Relaxed structures: VMoN2

Films of VMoN2 with (10-10) faces were cut to different thicknesses. Each has the bulk's composition, and bare surfaces. The in-plane lattice was held at the bulk's, and all atoms relaxed.

The (10-10) surface of VMoN2 (P-3m1), 4.9 Å film, relaxed in PBE (VASP):
8
Lattice="2.812 0 0 0 5.4903 0 0 0 17.0546" pbc="T T F"
N 0 1.421 6.678
Mo 1.406 0.052 7.404
V 1.406 2.627 7.393
N 0 4.024 7.945
N 1.406 1.466 9.109
V 0 2.863 9.662
Mo 0 5.439 9.65
N 1.406 4.069 10.377

The (10-10) surface of VMoN2 (P-3m1), 4.9 Å film, relaxed in LDA (SIESTA):
8
Lattice="2.7697 0 0 0 5.4249 0 0 0 17.0546" pbc="T T F"
N 0 1.417 6.7
Mo 1.385 0.054 7.407
V 1.385 2.609 7.404
N 0 3.978 7.984
N 1.385 1.447 9.071
Mo 0 5.371 9.647
V 0 2.815 9.651
N 1.385 4.008 10.354

The (10-10) surface of VMoN2 (P-3m1), 7.3 Å film, relaxed in PBE (VASP):
12
Lattice="2.812 0 0 0 5.4903 0 0 0 19.4874" pbc="T T F"
N 0 1.462 6.683
Mo 1.406 0.071 7.377
V 1.406 2.662 7.407
N 0 4.044 7.994
N 1.406 1.456 8.968
Mo 0 0 9.744
V 0 2.745 9.744
N 1.406 4.034 10.519
N 0 1.447 11.493
V 1.406 2.828 12.081
Mo 1.406 5.42 12.11
N 0 4.028 12.804

The (10-10) surface of VMoN2 (P-3m1), 7.3 Å film, relaxed in LDA (SIESTA):
12
Lattice="2.7697 0 0 0 5.4249 0 0 0 19.4874" pbc="T T F"
N 0 1.453 6.728
Mo 1.385 0.069 7.398
V 1.385 2.643 7.441
N 0 3.996 8.045
N 1.385 1.439 8.977
Mo 0 0 9.744
V 0 2.712 9.744
N 1.385 3.986 10.511
N 0 1.429 11.443
V 1.385 2.782 12.046
Mo 1.385 5.356 12.089
N 0 3.972 12.76

The (10-10) surface of VMoN2 (P-3m1), 9.7 Å film, relaxed in PBE (VASP):
16
Lattice="2.812 0 0 0 5.4903 0 0 0 21.9201" pbc="T T F"
N 0 1.46 6.683
Mo 1.406 0.077 7.409
V 1.406 2.659 7.41
N 0 4.046 7.952
N 1.406 1.475 8.967
Mo 0 5.475 9.71
V 0 2.755 9.76
N 1.406 4.064 10.552
N 0 1.426 11.368
Mo 1.406 0.015 12.21
V 1.406 2.735 12.161
N 0 4.015 12.953
N 1.406 1.444 13.969
V 0 2.832 14.51
Mo 0 5.413 14.511
N 1.406 4.03 15.237

The (10-10) surface of VMoN2 (P-3m1), 9.7 Å film, relaxed in LDA (SIESTA):
16
Lattice="2.7697 0 0 0 5.4249 0 0 0 21.9201" pbc="T T F"
N 0 1.452 6.747
Mo 1.385 0.075 7.441
V 1.385 2.639 7.465
N 0 3.996 8.033
N 1.385 1.456 8.995
Mo 0 5.411 9.735
V 0 2.722 9.777
N 1.385 4.011 10.561
N 0 1.414 11.359
V 1.385 2.703 12.143
Mo 1.385 0.014 12.185
N 0 3.969 12.925
N 1.385 1.429 13.887
V 0 2.786 14.455
Mo 0 5.35 14.479
N 1.385 3.973 15.173
